Relaxed structures: Mo2V2S7Se

A uniaxial stress strained Mo2V2S7Se along [001]. Positive strain is tensile. Indices refer to the conventional cell of the ordered crystal (Pm). On the hexagonal axes of the simpler crystal in which S and Se aren't told apart, [001] is of the type <0001>. The atoms and the rest of the lattice relaxed, so that the only stress is the imposed one.

Mo2V2S7Se (Pm), -1% uniaxial strain along [001], spin-polarized, relaxed in PBE+D3(BJ) (VASP):
{"group": "Pm", "cell": {"a": 5.475, "b": 3.163, "c": 11.778, "beta": 90.01}, "sites": [["Mo", "1a", 0.336, 0, 0.7456], ["Mo", "1b", 0.831, 0.5, 0.7457], ["S", "1a", 0.3331, 0, 0.3765], ["S", "1a", 0.3336, 0, 0.1269], ["S", "1a", 0.6668, 0, 0.878], ["S", "1a", 0.6672, 0, 0.6131], ["S", "1b", 0.1664, 0.5, 0.6154], ["S", "1b", 0.8325, 0.5, 0.1265], ["S", "1b", 0.8333, 0.5, 0.3765], ["Se", "1b", 0.1669, 0.5, 0.8923], ["V", "1a", 0.6668, 0, 0.2518], ["V", "1b", 0.1663, 0.5, 0.2517]]}

Mo2V2S7Se (Pm), -2% uniaxial strain along [001], spin-polarized, relaxed in PBE+D3(BJ) (VASP):
{"group": "Pm", "cell": {"a": 5.478, "b": 3.165, "c": 11.659, "beta": 90.01}, "sites": [["Mo", "1a", 0.336, 0, 0.7456], ["Mo", "1b", 0.8308, 0.5, 0.7458], ["S", "1a", 0.3333, 0, 0.3774], ["S", "1a", 0.3337, 0, 0.126], ["S", "1a", 0.6667, 0, 0.8792], ["S", "1a", 0.6671, 0, 0.612], ["S", "1b", 0.1663, 0.5, 0.6144], ["S", "1b", 0.8326, 0.5, 0.1254], ["S", "1b", 0.8333, 0.5, 0.3774], ["Se", "1b", 0.1669, 0.5, 0.8935], ["V", "1a", 0.667, 0, 0.2516], ["V", "1b", 0.1663, 0.5, 0.2517]]}

Mo2V2S7Se (Pm), -3% uniaxial strain along [001], spin-polarized, relaxed in PBE+D3(BJ) (VASP):
{"group": "Pm", "cell": {"a": 5.482, "b": 3.167, "c": 11.54, "beta": 90.01}, "sites": [["Mo", "1a", 0.3361, 0, 0.7456], ["Mo", "1b", 0.8308, 0.5, 0.7458], ["S", "1a", 0.3333, 0, 0.3782], ["S", "1a", 0.3336, 0, 0.1251], ["S", "1a", 0.6667, 0, 0.8805], ["S", "1a", 0.6672, 0, 0.6109], ["S", "1b", 0.1663, 0.5, 0.6133], ["S", "1b", 0.8326, 0.5, 0.1245], ["S", "1b", 0.8332, 0.5, 0.3782], ["Se", "1b", 0.1669, 0.5, 0.8947], ["V", "1a", 0.667, 0, 0.2514], ["V", "1b", 0.1662, 0.5, 0.2517]]}

Mo2V2S7Se (Pm), -3% uniaxial strain along [001], other dimensions held, spin-polarized, relaxed in PBE+D3(BJ) (VASP):
{"group": "Pm", "cell": {"a": 5.472, "b": 3.161, "c": 11.54, "beta": 90.02}, "sites": [["Mo", "1a", 0.336, 0, 0.7456], ["Mo", "1b", 0.8308, 0.5, 0.7458], ["S", "1a", 0.3333, 0, 0.3784], ["S", "1a", 0.3337, 0, 0.125], ["S", "1a", 0.6667, 0, 0.8807], ["S", "1a", 0.6672, 0, 0.6108], ["S", "1b", 0.1662, 0.5, 0.6131], ["S", "1b", 0.8326, 0.5, 0.1243], ["S", "1b", 0.8333, 0.5, 0.3784], ["Se", "1b", 0.1669, 0.5, 0.8949], ["V", "1a", 0.6671, 0, 0.2515], ["V", "1b", 0.1663, 0.5, 0.2517]]}
